Computed properties of SrPbGe2O6 (Fm-3m)

This crystal was built from SrGeO3 (Pm-3m) by making a 1 + 1 superlattice of Sr and Pb (111) planes.

How was it computed?
HSE06: hybrid DFT (VASP), gave the structure
r2SCAN: meta-GGA DFT (VASP), relaxed for itself
RPA@r2SCAN: random-phase approximation (VASP), at the HSE06 geometry

Computing times, on virtual CPUs of a shared Intel Xeon server
Method | k-points | One run
HSE06 (VASP) | 3×3×3 | not given
r2SCAN (VASP) | 6×6×6 | not given
rSCAN (GPAW) | 6×6×6 | 4.5 min on 2 CPUs
MGGAC (VASP) | 6×6×6 | not given
RPA@r2SCAN (VASP) | n/a | not given
One run is the wall time to compute the 10-atom cell from scratch, at fixed geometry with those k-points, plus any analysis of its bands, orbitals and charges, which differs between methods. Semilocal runs correct the energies, forces and stresses of HSE06 (VASP) for a coarse k-mesh, and a single run's time leaves them out. The RPA's time for a cell covers about twenty starts of its program, on the primitive cell and several k-meshes, which count as one run.

Spin-orbit coupling is left out of the properties listed below, though the crystal holds Pb. The RPA's numerical error is about 5 meV per atom in a crystal with a clear gap and 15 in one without, or at times three times that, so it doesn't resolve smaller differences. The HSE06 k-mesh is coarse, which can put its gap about 0.05 eV off.

Where are the atoms?
data_SrPbGe2O6
_symmetry_space_group_name_H-M 'Fm-3m'
_symmetry_Int_Tables_number 225
_cell_length_a 7.636
_cell_length_b 7.636
_cell_length_c 7.636
_cell_angle_alpha 90
_cell_angle_beta 90
_cell_angle_gamma 90
loop_
_atom_site_label
_atom_site_fract_x
_atom_site_fract_y
_atom_site_fract_z
O1 0 0.25 0.25
Ge1 0.25 0.25 0.25
Pb1 0 0 0
Sr1 0 0 0.5

What is known of its stability?
At 0 K, the machine-learned potential MACE-MPA-0 finds it unstable, with imaginary vibration at the zone centre (down to 51i cm⁻¹).

What does the calculation predict?
Method | Band gap (eV) | Formation energy (eV/atom) | Volume per atom (Å³) | Harmonic-mean electron mass (m_e)
HSE06 | 1.24 | −1.830 | 11.13 | n/a
r2SCAN | 0.44 | −2.001 | 11.22 | 0.168
RPA@r2SCAN | n/a | −2.008 | n/a | n/a

In HSE06 the conduction edge is mainly Ge s and O s. All-electron PBEsol in the program Elk disagrees on the band gap, giving 0.00 eV. Local-orbital LDA in the program SIESTA disagrees on the band gap, giving 0.00 eV.